Relaxed structures: Nb2SSe3

One point defect at a time was put into Nb2SSe3: Se vacancy (site 1 of 3); Se vacancy (site 3 of 3); Nb vacancy (site 3 of 3). The perfect cell has 36 atoms. Its lattice was held, and the atoms relaxed.

Nb2SSe3 (P-6m2), relaxed in r2SCAN+D3(BJ):
{"group": "P-6m2", "cell": {"a": 3.427, "c": 25.481}, "sites": [["Nb", "1a", 0, 0, 0], ["Nb", "1b", 0, 0, 0.5], ["Nb", "2i", "2/3", "1/3", 0.2451], ["S", "2i", "2/3", "1/3", 0.0597], ["Se", "2g", 0, 0, 0.1796], ["Se", "2g", 0, 0, 0.311], ["Se", "2i", "2/3", "1/3", 0.4343]]}

Nb2SSe3 (P-6m2), relaxed in rVV10:
{"group": "P-6m2", "cell": {"a": 3.473, "c": 25.571}, "sites": [["Nb", "1a", 0, 0, 0], ["Nb", "1b", 0, 0, 0.5], ["Nb", "2i", "2/3", "1/3", 0.2553], ["S", "2i", "2/3", "1/3", 0.4397], ["Se", "2g", 0, 0, 0.1884], ["Se", "2g", 0, 0, 0.3218], ["Se", "2i", "2/3", "1/3", 0.0667]]}

A neutral Se vacancy (site 1 of 3) in Nb2SSe3 (P-6m2), 36-atom cell, relaxed in r2SCAN+D3(BJ):
{"group": "P31m", "cell": {"a": 5.935, "c": 25.481}, "sites": [["Nb", "1a", 0, 0, 0.0023], ["Nb", "1a", 0, 0, 0.5015], ["Nb", "2b", "1/3", "2/3", 0.0025], ["Nb", "2b", "1/3", "2/3", 0.5015], ["Nb", "3c", 0, 0.3333, 0.2472], ["Nb", "3c", 0, 0.3827, 0.7553], ["S", "3c", 0, 0.333, 0.9426], ["S", "3c", 0, 0.3333, 0.062], ["Se", "1a", 0, 0, 0.1817], ["Se", "1a", 0, 0, 0.3131], ["Se", "1a", 0, 0, 0.7153], ["Se", "2b", "1/3", "2/3", 0.1817], ["Se", "2b", "1/3", "2/3", 0.3131], ["Se", "2b", "1/3", "2/3", 0.6861], ["Se", "2b", "1/3", "2/3", 0.8245], ["Se", "3c", 0, 0.3328, 0.5674], ["Se", "3c", 0, 0.3334, 0.436]]}

A neutral Se vacancy (site 1 of 3) in Nb2SSe3 (P-6m2), 36-atom cell, relaxed in rVV10:
{"group": "P31m", "cell": {"a": 6.015, "c": 25.571}, "sites": [["Nb", "1a", 0, 0, 0.0017], ["Nb", "1a", 0, 0, 0.5015], ["Nb", "2b", "1/3", "2/3", 0.0022], ["Nb", "2b", "1/3", "2/3", 0.5015], ["Nb", "3c", 0, 0.3333, 0.2465], ["Nb", "3c", 0, 0.3897, 0.7561], ["S", "3c", 0, 0.333, 0.9416], ["S", "3c", 0, 0.3332, 0.0622], ["Se", "1a", 0, 0, 0.1801], ["Se", "1a", 0, 0, 0.3135], ["Se", "1a", 0, 0, 0.7192], ["Se", "2b", "1/3", "2/3", 0.1801], ["Se", "2b", "1/3", "2/3", 0.3135], ["Se", "2b", "1/3", "2/3", 0.6851], ["Se", "2b", "1/3", "2/3", 0.8268], ["Se", "3c", 0, 0.3327, 0.5684], ["Se", "3c", 0, 0.3334, 0.4351]]}

A neutral Se vacancy (site 3 of 3) in Nb2SSe3 (P-6m2), 36-atom cell, relaxed in r2SCAN+D3(BJ):
{"group": "P31m", "cell": {"a": 5.935, "c": 25.481}, "sites": [["Nb", "1a", 0, 0, 0.2465], ["Nb", "1a", 0, 0, 0.7575], ["Nb", "2b", "1/3", "2/3", 0.2466], ["Nb", "2b", "1/3", "2/3", 0.7574], ["Nb", "3c", 0, 0.6178, 0.5004], ["Nb", "3c", 0, 0.6667, 0.0021], ["S", "1a", 0, 0, 0.0619], ["S", "1a", 0, 0, 0.9424], ["S", "2b", "1/3", "2/3", 0.0618], ["S", "2b", "1/3", "2/3", 0.9424], ["Se", "1a", 0, 0, 0.4601], ["Se", "2b", "1/3", "2/3", 0.4313], ["Se", "2b", "1/3", "2/3", 0.5697], ["Se", "3c", 0, 0.6665, 0.8229], ["Se", "3c", 0, 0.6666, 0.1812], ["Se", "3c", 0, 0.667, 0.6914], ["Se", "3c", 0, 0.6673, 0.3126]]}

A neutral Se vacancy (site 3 of 3) in Nb2SSe3 (P-6m2), 36-atom cell, relaxed in rVV10:
{"group": "P31m", "cell": {"a": 6.015, "c": 25.571}, "sites": [["Nb", "1a", 0, 0, 0.2461], ["Nb", "1a", 0, 0, 0.7575], ["Nb", "2b", "1/3", "2/3", 0.2461], ["Nb", "2b", "1/3", "2/3", 0.7575], ["Nb", "3c", 0, 0.6118, 0.5007], ["Nb", "3c", 0, 0.6666, 0.002], ["S", "1a", 0, 0, 0.0622], ["S", "1a", 0, 0, 0.9417], ["S", "2b", "1/3", "2/3", 0.0622], ["S", "2b", "1/3", "2/3", 0.9417], ["Se", "1a", 0, 0, 0.4631], ["Se", "2b", "1/3", "2/3", 0.43], ["Se", "2b", "1/3", "2/3", 0.5715], ["Se", "3c", 0, 0.6665, 0.8239], ["Se", "3c", 0, 0.6666, 0.1799], ["Se", "3c", 0, 0.6671, 0.6905], ["Se", "3c", 0, 0.6674, 0.3132]]}

A neutral Nb vacancy (site 3 of 3) in Nb2SSe3 (P-6m2), 36-atom cell, relaxed in r2SCAN+D3(BJ):
35
Lattice="5.1398 -2.9675 0 -5.1398 -2.9675 0 0 0 -25.4807" pbc="T T T"
S -3.427 -3.954 -23.963
S -0.001 -3.954 -23.97
S 3.426 -3.954 -23.963
Se -0.012 -5.865 -20.801
Se -1.662 -3.008 -20.801
Se 1.635 -3.009 -20.801
Nb 3.413 -3.96 -19.269
Nb 1.701 -0.994 -19.269
Se -1.686 -4.927 -17.655
Se 1.668 -4.93 -17.653
Se -0.012 -2.021 -17.653
Se -0.007 -3.957 -14.565
Se 3.419 -3.957 -14.573
Se 1.706 -0.99 -14.573
Nb -1.721 -2.968 -12.901
Nb 1.707 -2.968 -12.901
Nb 5.133 -2.969 -12.901
Se -0.007 -3.957 -11.216
Se 3.42 -3.957 -11.216
Se 1.706 -0.99 -11.216
Se -1.717 -2.966 -8.007
Se 1.71 -2.966 -8.007
Se 5.136 -2.966 -8.007
Nb -0.003 -3.955 -6.327
Nb 3.423 -3.955 -6.327
Nb 1.71 -0.988 -6.327
Se -1.717 -2.966 -4.653
Se 1.71 -2.966 -4.653
Se 5.136 -2.966 -4.653
S -3.427 -3.954 -1.532
S 0 -3.954 -1.534
S 3.426 -3.953 -1.532
Nb 0 -5.932 -0.008
Nb -1.714 -2.964 -0.008
Nb 1.713 -2.964 -0.008

A neutral Nb vacancy (site 3 of 3) in Nb2SSe3 (P-6m2), 36-atom cell, relaxed in rVV10:
35
Lattice="5.2094 -3.0077 0 -5.2094 -3.0077 0 0 0 -25.5713" pbc="T T T"
Nb 0 -6.012 -25.569
Nb -1.736 -3.004 -25.569
Nb 1.737 -3.004 -25.568
S -3.473 -4.006 -24.022
S 0 -4.007 -24.031
S 3.474 -4.007 -24.022
Se -0.011 -5.93 -20.901
Se -1.671 -3.055 -20.901
Se 1.658 -3.05 -20.923
Nb 3.443 -4.024 -19.35
Nb 1.707 -1.017 -19.35
Se -1.688 -4.981 -17.727
Se 1.678 -4.988 -17.708
Se -0.01 -2.063 -17.708
Se -0.007 -4.011 -14.651
Se 3.466 -4.01 -14.663
Se 1.73 -1.003 -14.663
Nb -1.744 -3.007 -12.957
Nb 1.73 -3.008 -12.957
Nb 5.203 -3.009 -12.957
Se -0.007 -4.011 -11.24
Se 3.466 -4.011 -11.24
Se 1.73 -1.003 -11.24
Se -1.74 -3.007 -8.049
Se 1.733 -3.007 -8.049
Se 5.206 -3.006 -8.049
Nb -0.004 -4.009 -6.337
Nb 3.469 -4.009 -6.336
Nb 1.733 -1.001 -6.336
Se -1.74 -3.007 -4.632
Se 1.733 -3.007 -4.632
Se 5.206 -3.006 -4.632
S -3.473 -4.007 -1.54
S 0 -4.007 -1.543
S 3.473 -4.007 -1.54
